Relaxed structures: Ni3Sn2Bi2

Biaxial strain was applied to Ni3Sn2Bi2 in the (001) plane. Positive strain is tensile. Indices refer to the conventional cell of the ordered crystal (C2/m). The atoms and the rest of the lattice relaxed, so that the only stress is the imposed one.

Ni3Sn2Bi2 (C2/m), relaxed in LDA (SIESTA):
{"group": "C2/m", "cell": {"a": 12.279, "b": 4.055, "c": 5.414, "beta": 107.09}, "sites": [["Bi", "4i", 0.1666, 0, 0.8019], ["Ni", "2a", 0, 0, 0], ["Ni", "4i", 0.2159, 0, 0.3389], ["Sn", "4i", 0.074, 0.5, 0.3056]]}

Ni3Sn2Bi2 (C2/m), -1.5% biaxial strain in the (001) plane, relaxed in PBEsol (VASP):
{"group": "C2/m", "cell": {"a": 12.229, "b": 4.024, "c": 5.513, "beta": 105.68}, "sites": [["Bi", "4i", 0.1679, 0, 0.8017], ["Ni", "2a", 0, 0, 0], ["Ni", "4i", 0.2147, 0, 0.3356], ["Sn", "4i", 0.0725, 0.5, 0.3065]]}

Ni3Sn2Bi2 (C2/m), -1.5% biaxial strain in the (001) plane, relaxed in LDA (SIESTA):
{"group": "C2/m", "cell": {"a": 12.093, "b": 3.995, "c": 5.485, "beta": 106.45}, "sites": [["Bi", "4i", 0.1676, 0, 0.802], ["Ni", "2a", 0, 0, 0], ["Ni", "4i", 0.2149, 0, 0.3405], ["Sn", "4i", 0.0721, 0.5, 0.3064]]}

Ni3Sn2Bi2 (C2/m), -0.75% biaxial strain in the (001) plane, relaxed in PBEsol (VASP):
{"group": "C2/m", "cell": {"a": 12.322, "b": 4.054, "c": 5.478, "beta": 106.02}, "sites": [["Bi", "4i", 0.1675, 0, 0.8014], ["Ni", "2a", 0, 0, 0], ["Ni", "4i", 0.215, 0, 0.3348], ["Sn", "4i", 0.0734, 0.5, 0.306]]}

Ni3Sn2Bi2 (C2/m), -0.75% biaxial strain in the (001) plane, relaxed in LDA (SIESTA):
{"group": "C2/m", "cell": {"a": 12.185, "b": 4.025, "c": 5.448, "beta": 106.77}, "sites": [["Bi", "4i", 0.1671, 0, 0.802], ["Ni", "2a", 0, 0, 0], ["Ni", "4i", 0.2154, 0, 0.3396], ["Sn", "4i", 0.0731, 0.5, 0.306]]}

Ni3Sn2Bi2 (C2/m), +0.75% biaxial strain in the (001) plane, relaxed in PBEsol (VASP):
{"group": "C2/m", "cell": {"a": 12.508, "b": 4.116, "c": 5.415, "beta": 106.76}, "sites": [["Bi", "4i", 0.1666, 0, 0.8007], ["Ni", "2a", 0, 0, 0], ["Ni", "4i", 0.2158, 0, 0.3339], ["Sn", "4i", 0.0752, 0.5, 0.3048]]}

Ni3Sn2Bi2 (C2/m), +0.75% biaxial strain in the (001) plane, relaxed in LDA (SIESTA):
{"group": "C2/m", "cell": {"a": 12.369, "b": 4.086, "c": 5.381, "beta": 107.41}, "sites": [["Bi", "4i", 0.1661, 0, 0.8018], ["Ni", "2a", 0, 0, 0], ["Ni", "4i", 0.2162, 0, 0.3386], ["Sn", "4i", 0.0748, 0.5, 0.305]]}

Ni3Sn2Bi2 (C2/m), +1.5% biaxial strain in the (001) plane, relaxed in PBEsol (VASP):
{"group": "C2/m", "cell": {"a": 12.601, "b": 4.146, "c": 5.388, "beta": 107.17}, "sites": [["Bi", "4i", 0.1661, 0, 0.8004], ["Ni", "2a", 0, 0, 0], ["Ni", "4i", 0.2163, 0, 0.3337], ["Sn", "4i", 0.076, 0.5, 0.304]]}

Ni3Sn2Bi2 (C2/m), +1.5% biaxial strain in the (001) plane, relaxed in LDA (SIESTA):
{"group": "C2/m", "cell": {"a": 12.461, "b": 4.116, "c": 5.352, "beta": 107.77}, "sites": [["Bi", "4i", 0.1657, 0, 0.8017], ["Ni", "2a", 0, 0, 0], ["Ni", "4i", 0.2165, 0, 0.3385], ["Sn", "4i", 0.0756, 0.5, 0.3045]]}

Ni3Sn2Bi2 (C2/m), +1.5% biaxial strain in the (001) plane, other dimensions held, relaxed in PBEsol (VASP):
{"group": "C2/m", "cell": {"a": 12.601, "b": 4.146, "c": 5.452, "beta": 106.61}, "sites": [["Bi", "4i", 0.1669, 0, 0.8013], ["Ni", "2a", 0, 0, 0], ["Ni", "4i", 0.216, 0, 0.3341], ["Sn", "4i", 0.0761, 0.5, 0.3038]]}

Ni3Sn2Bi2 (C2/m), +1.5% biaxial strain in the (001) plane, other dimensions held, relaxed in LDA (SIESTA):
{"group": "C2/m", "cell": {"a": 12.461, "b": 4.116, "c": 5.42, "beta": 107.34}, "sites": [["Bi", "4i", 0.1662, 0, 0.8024], ["Ni", "2a", 0, 0, 0], ["Ni", "4i", 0.2166, 0, 0.3393], ["Sn", "4i", 0.0758, 0.5, 0.304]]}
